Relaxed structures: InGa6P7

One point defect at a time was put into InGa6P7: In-on-P antisite (site 4 of 7); Ga vacancy (site 5 of 6); Ga vacancy (site 6 of 6). The perfect cell has 42 atoms. Its lattice was held, and the atoms relaxed.

A neutral In-on-P antisite (site 4 of 7) in InGa6P7 (R3m), 42-atom cell, spin-polarized, relaxed in r2SCAN:
42
Lattice="-5.8474 -3.376 0 5.8474 -3.376 0 1.9491 1.1253 22.3471" pbc="T T T"
Ga 1.955 -3.375 0.144
Ga 5.851 -3.371 0.144
Ga -1.948 -3.375 0.157
P 1.952 -5.623 0.907
P 3.903 -2.25 0.907
P 0.006 -2.247 0.889
Ga 0.014 -2.242 3.232
Ga 1.96 -5.618 3.257
Ga 3.911 -2.246 3.257
P 0.011 -4.482 4.004
P -1.927 -1.126 4.004
P 1.957 -1.121 4.004
Ga 0.019 -4.474 6.354
Ga -1.916 -1.123 6.354
Ga 1.964 -1.117 6.354
P -1.946 -3.374 7.135
P 1.995 -3.377 7.104
P 5.87 -3.336 7.104
Ga 2.111 -3.43 9.44
Ga 5.882 -3.209 9.44
Ga -2.102 -3.464 9.483
P 1.953 -5.599 10.322
P 3.924 -2.261 10.322
In 0.016 -2.241 10.341
Ga 1.925 -5.637 12.71
Ga 3.877 -2.267 12.71
Ga -0.049 -2.279 12.893
P -0.025 -4.547 13.531
P 3.846 -4.5 13.531
P 1.938 -1.132 13.505
Ga -0.019 -4.538 15.879
Ga 3.857 -4.5 15.879
Ga 1.948 -1.126 15.861
P -1.956 -3.38 16.626
P 1.914 -3.376 16.63
P -0.017 -0.031 16.63
In -1.95 -3.377 19.156
In 1.939 -3.373 19.159
In -0.002 -0.011 19.159
P 1.946 -5.627 20.157
P -0.007 -2.255 20.175
P 3.896 -2.254 20.157

A neutral In-on-P antisite (site 4 of 7) in InGa6P7 (R3m), 42-atom cell, spin-polarized, relaxed in PBEsol (doubtful):
42
Lattice="-5.8317 -3.3669 0 5.8317 -3.3669 0 1.9439 1.1223 22.2802" pbc="T T T"
Ga 1.949 -3.367 0.142
Ga 5.834 -3.363 0.142
Ga -1.945 -3.368 0.158
P 1.944 -5.609 0.903
P 0.005 -2.242 0.884
P 3.89 -2.246 0.903
Ga 1.949 -5.607 3.25
Ga 0.009 -2.239 3.223
Ga 3.895 -2.243 3.25
P 0.006 -4.473 3.991
P -1.927 -1.125 3.991
P 1.946 -1.121 3.996
Ga 0.011 -4.468 6.337
Ga -1.919 -1.123 6.337
Ga 1.944 -1.122 6.344
P -1.949 -3.37 7.103
P 1.979 -3.375 7.089
P 5.843 -3.333 7.089
Ga -2.094 -3.453 9.439
Ga 2.08 -3.437 9.424
Ga 5.839 -3.214 9.424
P 1.947 -5.601 10.291
In 0.005 -2.242 10.318
P 3.898 -2.247 10.291
Ga 1.934 -5.615 12.672
Ga 3.88 -2.252 12.672
Ga -0.025 -2.259 12.852
P -0.01 -4.524 13.488
P 3.853 -4.481 13.488
P 1.95 -1.119 13.469
Ga -0.008 -4.521 15.831
Ga 3.856 -4.48 15.831
Ga 1.954 -1.117 15.818
P -1.938 -3.364 16.574
P 1.917 -3.36 16.581
P -0.007 -0.026 16.581
In -1.941 -3.365 19.092
In 1.936 -3.361 19.097
In 0.001 -0.01 19.097
P 1.944 -5.61 20.091
P -0.004 -2.247 20.113
P 3.889 -2.245 20.091

A neutral Ga vacancy (site 5 of 6) in InGa6P7 (R3m), 42-atom cell, spin-polarized, relaxed in r2SCAN:
41
Lattice="-5.8474 -3.376 0 5.8474 -3.376 0 1.9491 1.1253 22.3471" pbc="T T T"
Ga -1.948 -3.374 0.194
Ga 1.952 -3.374 0.194
Ga 0.002 0 0.194
P 1.946 -5.622 0.96
P 0.002 -2.256 0.96
P 3.906 -2.246 0.961
Ga 1.943 -5.619 3.354
Ga 0.004 -2.26 3.354
Ga 3.912 -2.243 3.356
P 0.005 -4.498 4.117
P -1.945 -1.123 4.076
P 1.953 -1.123 4.076
Ga -1.95 -1.126 6.451
Ga 1.949 -1.125 6.451
P -1.901 -3.402 7.133
P 1.905 -3.401 7.132
P 5.849 -3.321 7.133
Ga -1.942 -3.384 9.475
Ga 1.932 -3.386 9.476
Ga 5.844 -3.366 9.475
P -3.899 -2.254 10.284
P -0.003 -2.25 10.284
P 3.893 -2.254 10.281
Ga -3.899 -2.253 12.64
Ga -0.003 -2.25 12.64
Ga 3.893 -2.254 12.639
P -0.003 -4.503 13.427
P -1.952 -1.126 13.431
P 1.947 -1.127 13.431
Ga -0.001 -4.502 15.788
Ga -1.951 -1.126 15.79
Ga 1.948 -1.127 15.79
P -1.95 -3.377 16.578
P 1.948 -3.377 16.582
P -0.001 0 16.578
In -1.948 -3.376 19.125
In 1.95 -3.376 19.131
In 0.001 0.001 19.125
P -3.897 -2.253 20.175
P -0.001 -2.249 20.175
P 3.902 -2.249 20.175

A neutral Ga vacancy (site 5 of 6) in InGa6P7 (R3m), 42-atom cell, spin-polarized, relaxed in PBEsol (doubtful):
41
Lattice="-5.8317 -3.3669 0 5.8317 -3.3669 0 1.9439 1.1223 22.2802" pbc="T T T"
Ga -1.948 -3.366 0.217
Ga 1.943 -3.367 0.217
Ga -0.001 -0.004 0.217
P 1.93 -5.607 0.985
P -0.003 -2.258 0.985
P 3.896 -2.24 0.981
Ga 1.889 -5.587 3.382
Ga -0.006 -2.305 3.382
Ga 3.931 -2.22 3.378
P 3.882 -4.491 4.057
P 1.939 -1.126 4.057
P -0.009 -4.494 4.287
Ga 3.887 -4.485 6.428
Ga 1.947 -1.125 6.428
P -1.837 -3.423 7.059
P 1.837 -3.428 7.065
P 5.836 -3.246 7.059
Ga -1.923 -3.374 9.406
Ga 1.934 -3.373 9.41
Ga 5.836 -3.345 9.406
P -3.879 -2.245 10.221
P 0.004 -2.237 10.221
P 3.889 -2.244 10.221
Ga -3.882 -2.246 12.581
Ga 0.002 -2.238 12.581
Ga 3.886 -2.246 12.582
P 0.002 -4.488 13.367
P 3.889 -4.488 13.377
P 1.945 -1.122 13.377
Ga 0.002 -4.488 15.734
Ga 3.887 -4.488 15.741
Ga 1.944 -1.123 15.741
P -1.943 -3.367 16.528
P 1.943 -3.367 16.535
P 5.832 -3.366 16.528
In -1.943 -3.367 19.074
In 1.944 -3.367 19.085
In 0 0.001 19.074
P -3.887 -2.249 20.128
P -0.004 -2.242 20.128
P 3.892 -2.242 20.128

A neutral Ga vacancy (site 6 of 6) in InGa6P7 (R3m), 42-atom cell, spin-polarized, relaxed in r2SCAN:
41
Lattice="-5.8474 -3.376 0 5.8474 -3.376 0 1.9491 1.1253 22.3471" pbc="T T T"
Ga -1.931 -3.366 0.233
Ga 1.935 -3.366 0.232
Ga 0.002 -0.018 0.232
P -3.897 -2.249 0.945
P 3.9 -2.25 0.945
P 0.003 -2.249 1.017
Ga 1.949 -5.625 3.322
Ga 3.899 -2.252 3.322
P 0.001 -4.453 4.003
P -1.907 -1.149 4.003
P 1.913 -1.146 4.003
Ga -0.001 -4.488 6.347
Ga -1.938 -1.133 6.347
Ga 1.935 -1.134 6.348
P -1.953 -3.378 7.152
P 1.95 -3.378 7.153
P 5.846 -3.374 7.153
Ga -1.952 -3.378 9.511
Ga 1.95 -3.378 9.511
Ga 5.846 -3.374 9.511
P -3.899 -2.252 10.3
P -0.001 -2.251 10.296
P 3.897 -2.251 10.3
Ga -3.899 -2.251 12.661
Ga -0.001 -2.251 12.658
Ga 3.897 -2.251 12.661
P 0 -4.501 13.443
P -1.949 -1.126 13.443
P 1.948 -1.126 13.446
Ga 0 -4.501 15.806
Ga -1.949 -1.126 15.806
Ga 1.948 -1.126 15.811
P -1.948 -3.375 16.593
P 1.949 -3.378 16.593
P 5.845 -3.375 16.593
In -1.946 -3.374 19.146
In 1.949 -3.379 19.147
In 5.845 -3.375 19.147
P -3.897 -2.258 20.196
P 0.008 -2.246 20.196
P 3.892 -2.246 20.196

A neutral Ga vacancy (site 6 of 6) in InGa6P7 (R3m), 42-atom cell, spin-polarized, relaxed in PBEsol (doubtful):
41
Lattice="-5.8317 -3.3669 0 5.8317 -3.3669 0 1.9439 1.1223 22.2802" pbc="T T T"
Ga -1.895 -3.339 0.264
Ga 1.881 -3.339 0.271
Ga -0.007 -0.069 0.271
P -3.894 -2.25 0.939
P 3.881 -2.247 0.939
P -0.011 -2.251 1.187
Ga -3.883 -2.248 3.319
Ga 3.887 -2.239 3.319
P 0.006 -4.363 3.944
P -1.831 -1.18 3.944
P 1.833 -1.187 3.951
Ga 0.006 -4.468 6.288
Ga -1.923 -1.128 6.288
Ga 1.937 -1.126 6.292
P -1.941 -3.365 7.103
P 1.953 -3.366 7.102
P 5.837 -3.359 7.102
Ga -1.946 -3.368 9.462
Ga 1.951 -3.369 9.461
Ga 5.834 -3.36 9.461
P 0.003 -2.243 10.243
P -3.886 -2.244 10.255
P 3.889 -2.243 10.255
Ga -3.887 -2.245 12.617
Ga 0.001 -2.244 12.61
Ga 3.888 -2.244 12.617
P 0 -4.488 13.399
P -1.943 -1.123 13.399
P 1.943 -1.123 13.404
Ga -0.001 -4.489 15.767
Ga -1.944 -1.123 15.767
Ga 1.942 -1.123 15.774
P -1.943 -3.366 16.555
P 1.943 -3.371 16.555
P 5.828 -3.365 16.555
In -1.944 -3.367 19.106
In 1.943 -3.372 19.106
In 5.827 -3.365 19.106
P -3.89 -2.257 20.163
P 0.007 -2.24 20.157
P 3.876 -2.241 20.163
